Relaxed structures: Pb3Sn2SeTe4

One point defect at a time was put into Pb3Sn2SeTe4: Se-on-Sn antisite (site 2 of 2); Pb vacancy (site 2 of 3). The perfect cell has 30 atoms. Its lattice was held, and the atoms relaxed.

A neutral Se-on-Sn antisite (site 2 of 2) in Pb3Sn2SeTe4 (Cm), 30-atom cell, relaxed in r2SCAN (VASP):
30
Lattice="-6.7816 -3.9154 0 6.7816 -3.9154 0 2.2605 1.3051 18.5772" pbc="T T T"
Te -2.275 -3.939 0.049
Te 2.236 -3.921 0.052
Sn 4.523 -2.696 1.83
Sn -0.071 -2.569 1.833
Se 1.949 -6.702 2.507
Te 0.09 -5.249 3.695
Te 2.281 -1.205 3.688
Te -2.052 -1.186 3.771
Sn -2.249 -3.87 5.634
Sn 2.305 -3.93 5.635
Sn -0.058 -0.034 5.592
Te 0.124 -2.574 7.329
Te -4.323 -2.497 7.308
Te 4.615 -2.521 7.329
Pb -0.03 -5.223 9.461
Pb -2.24 -1.294 9.456
Pb 2.246 -1.334 9.461
Se -2.198 -3.875 10.985
Se 2.328 -3.883 10.986
Se 0.088 0.05 10.99
Pb 4.476 -2.656 12.897
Pb -4.554 -2.632 12.897
Pb -0.061 -2.631 12.896
Te -2.286 -1.322 14.645
Te -0.001 -5.218 14.704
Te 2.263 -1.311 14.704
Pb -2.302 -3.997 16.806
Pb 2.173 -3.915 16.805
Pb -0.091 -0.056 16.777
Te 2.111 1.217 18.497

A neutral Se-on-Sn antisite (site 2 of 2) in Pb3Sn2SeTe4 (Cm), 30-atom cell, relaxed in PBEsol (VASP):
30
Lattice="-6.6949 -3.8653 0 6.6949 -3.8653 0 2.2316 1.2884 18.2323" pbc="T T T"
Te -2.308 -3.867 0.106
Te 2.194 -3.935 0.106
Sn 4.465 -2.636 1.794
Sn -0.049 -2.547 1.794
Se 1.998 -6.573 2.377
Te 0.081 -5.175 3.613
Te 2.255 -1.21 3.612
Te -2.076 -1.202 3.716
Sn 2.288 -3.869 5.486
Sn -2.211 -3.812 5.489
Sn -0.035 -0.022 5.472
Te -4.319 -2.495 7.199
Te 0.093 -2.542 7.21
Te 4.542 -2.517 7.21
Pb -2.205 -1.273 9.25
Pb -0.005 -5.15 9.257
Pb 2.234 -1.294 9.256
Se -2.194 -3.843 10.818
Se 2.271 -3.847 10.817
Se 0.07 0.039 10.816
Pb -4.464 -2.579 12.615
Pb -0.049 -2.583 12.633
Pb 4.434 -2.62 12.634
Te -0.007 -5.164 14.449
Te -2.274 -1.316 14.442
Te 2.222 -1.293 14.45
Pb -0.054 -0.034 16.445
Pb -2.26 -3.954 16.484
Pb 2.143 -3.849 16.482
Te 2.121 1.222 18.191

A neutral Pb vacancy (site 2 of 3) in Pb3Sn2SeTe4 (Cm), 30-atom cell, relaxed in r2SCAN (VASP):
29
Lattice="-6.7816 -3.9154 0 6.7816 -3.9154 0 2.2605 1.3051 18.5772" pbc="T T T"
Te -2.241 -3.94 0.172
Te 2.249 -3.886 0.172
Te -0.04 -0.023 0.222
Sn -4.55 -2.627 1.893
Sn -0.001 -2.588 1.906
Sn 4.54 -2.622 1.906
Te -0.005 -5.224 3.784
Te -2.27 -1.311 3.788
Te 2.255 -1.307 3.784
Sn -2.26 -3.887 5.592
Sn 2.285 -3.929 5.592
Sn 0.028 0.016 5.609
Te -4.485 -2.59 7.268
Te -0.016 -2.646 7.423
Te 4.482 -2.606 7.423
Pb 0.028 -5.192 9.491
Pb -2.212 -1.277 9.479
Pb 2.299 -1.295 9.491
Se -2.118 -4.012 11.055
Se 2.248 -3.743 11.055
Se -0.124 -0.072 11.093
Pb -0.006 -2.587 12.8
Pb 4.538 -2.627 12.8
Te -0.025 -5.222 14.827
Te -2.274 -1.313 14.8
Te 2.247 -1.326 14.827
Pb -2.232 -3.943 16.581
Pb 2.25 -3.877 16.581
Pb -0.07 -0.04 16.566

A neutral Pb vacancy (site 2 of 3) in Pb3Sn2SeTe4 (Cm), 30-atom cell, relaxed in PBEsol (VASP):
29
Lattice="-6.6949 -3.8653 0 6.6949 -3.8653 0 2.2316 1.2884 18.2323" pbc="T T T"
Te -2.219 -3.869 0.128
Te 2.235 -3.852 0.128
Te -0.018 -0.011 0.142
Sn -4.494 -2.595 1.853
Sn 4.486 -2.592 1.869
Sn -0.002 -2.55 1.869
Te -0.005 -5.142 3.696
Te -2.238 -1.292 3.7
Te 2.239 -1.299 3.696
Sn -2.235 -3.854 5.502
Sn 2.239 -3.874 5.502
Sn 0.016 0.009 5.516
Te -4.442 -2.564 7.192
Te -0.013 -2.591 7.285
Te 4.444 -2.581 7.285
Pb 0.024 -5.154 9.324
Pb -2.202 -1.271 9.324
Pb 2.244 -1.267 9.324
Se -2.121 -3.94 10.86
Se 2.222 -3.732 10.86
Se -0.088 -0.051 10.899
Pb -0.007 -2.569 12.591
Pb 4.467 -2.587 12.591
Te -0.003 -5.154 14.522
Te -2.254 -1.301 14.495
Te 2.23 -1.29 14.522
Pb -2.195 -3.892 16.298
Pb 2.227 -3.82 16.298
Pb -0.074 -0.043 16.287
